Relaxed structures: Ti3Ni

In Ti3Ni, one Ni atom in 8 was replaced by Co or Zn. All runs used one cell of 32 atoms, in which the atoms and the lattice relaxed.

Ti3Ni (Pm-3n), relaxed in BEEF-vdW (VASP):
{"group": "Pm-3n", "cell": {"a": 4.945}, "sites": [["Ni", "2a", 0, 0, 0], ["Ti", "6d", 0, 0.25, 0.5]]}

Ti3Ni (Pm-3n), relaxed in r2SCAN+rVV10 (our DFT code):
{"group": "Pm-3n", "cell": {"a": 4.903}, "sites": [["Ni", "2a", 0, 0, 0], ["Ti", "6d", 0, 0.25, 0.5]]}

Ti3Ni (Pm-3n), relaxed in HSE06 (our DFT code):
{"group": "Pm-3n", "cell": {"a": 4.91}, "sites": [["Ni", "2a", 0, 0, 0], ["Ti", "6d", 0, 0.25, 0.5]]}

Co substituting for Ni in Ti3Ni (Pm-3n), 1 in 8, relaxed in r2SCAN (our DFT code):
{"group": "Im-3", "cell": {"a": 9.828}, "sites": [["Co", "2a", 0, 0, 0], ["Ni", "6b", 0, 0, 0.5], ["Ni", "8c", 0.25, 0.25, 0.25], ["Ti", "24g", 0, 0.1255, 0.2481], ["Ti", "24g", 0, 0.3759, 0.2493]]}

Co substituting for Ni in Ti3Ni (Pm-3n), 1 in 8, relaxed in PBEsol (our DFT code):
{"group": "Im-3", "cell": {"a": 9.744}, "sites": [["Co", "2a", 0, 0, 0], ["Ni", "6b", 0, 0, 0.5], ["Ni", "8c", 0.25, 0.25, 0.25], ["Ti", "24g", 0, 0.1254, 0.2482], ["Ti", "24g", 0, 0.3757, 0.2495]]}

Co substituting for Ni in Ti3Ni (Pm-3n), 1 in 8, relaxed in BEEF-vdW (VASP):
{"group": "Im-3", "cell": {"a": 9.883}, "sites": [["Co", "2a", 0, 0, 0], ["Ni", "6b", 0, 0, 0.5], ["Ni", "8c", 0.25, 0.25, 0.25], ["Ti", "24g", 0, 0.1253, 0.2481], ["Ti", "24g", 0, 0.3756, 0.2496]]}

Co substituting for Ni in Ti3Ni (Pm-3n), 1 in 8, relaxed in r2SCAN+rVV10 (our DFT code):
{"group": "Im-3", "cell": {"a": 9.8}, "sites": [["Co", "2a", 0, 0, 0], ["Ni", "6b", 0, 0, 0.5], ["Ni", "8c", 0.25, 0.25, 0.25], ["Ti", "24g", 0, 0.1255, 0.2481], ["Ti", "24g", 0, 0.3758, 0.2494]]}

Co substituting for Ni in Ti3Ni (Pm-3n), 1 in 8, relaxed in HSE06 (our DFT code):
{"group": "Im-3", "cell": {"a": 9.812}, "sites": [["Co", "2a", 0, 0, 0], ["Ni", "6b", 0, 0, 0.5], ["Ni", "8c", 0.25, 0.25, 0.25], ["Ti", "24g", 0, 0.1264, 0.2471], ["Ti", "24g", 0, 0.3773, 0.2478]]}

Zn substituting for Ni in Ti3Ni (Pm-3n), 1 in 8, relaxed in r2SCAN (our DFT code):
{"group": "Im-3", "cell": {"a": 9.865}, "sites": [["Ni", "6b", 0, 0, 0.5], ["Ni", "8c", 0.25, 0.25, 0.25], ["Ti", "24g", 0, 0.1256, 0.2548], ["Ti", "24g", 0, 0.3735, 0.251], ["Zn", "2a", 0, 0, 0]]}

Zn substituting for Ni in Ti3Ni (Pm-3n), 1 in 8, relaxed in PBEsol (our DFT code):
{"group": "Im-3", "cell": {"a": 9.779}, "sites": [["Ni", "6b", 0, 0, 0.5], ["Ni", "8c", 0.25, 0.25, 0.25], ["Ti", "24g", 0, 0.1254, 0.2547], ["Ti", "24g", 0, 0.3738, 0.2508], ["Zn", "2a", 0, 0, 0]]}

Zn substituting for Ni in Ti3Ni (Pm-3n), 1 in 8, relaxed in BEEF-vdW (VASP):
{"group": "Im-3", "cell": {"a": 9.92}, "sites": [["Ni", "6b", 0, 0, 0.5], ["Ni", "8c", 0.25, 0.25, 0.25], ["Ti", "24g", 0, 0.1254, 0.2546], ["Ti", "24g", 0, 0.374, 0.2508], ["Zn", "2a", 0, 0, 0]]}

Zn substituting for Ni in Ti3Ni (Pm-3n), 1 in 8, relaxed in r2SCAN+rVV10 (our DFT code):
{"group": "Im-3", "cell": {"a": 9.836}, "sites": [["Ni", "6b", 0, 0, 0.5], ["Ni", "8c", 0.25, 0.25, 0.25], ["Ti", "24g", 0, 0.1256, 0.2547], ["Ti", "24g", 0, 0.3735, 0.2509], ["Zn", "2a", 0, 0, 0]]}

Zn substituting for Ni in Ti3Ni (Pm-3n), 1 in 8, relaxed in HSE06 (our DFT code):
{"group": "Im-3", "cell": {"a": 9.851}, "sites": [["Ni", "6b", 0, 0, 0.5], ["Ni", "8c", 0.25, 0.25, 0.25], ["Ti", "24g", 0, 0.1257, 0.2551], ["Ti", "24g", 0, 0.3706, 0.2538], ["Zn", "2a", 0, 0, 0]]}
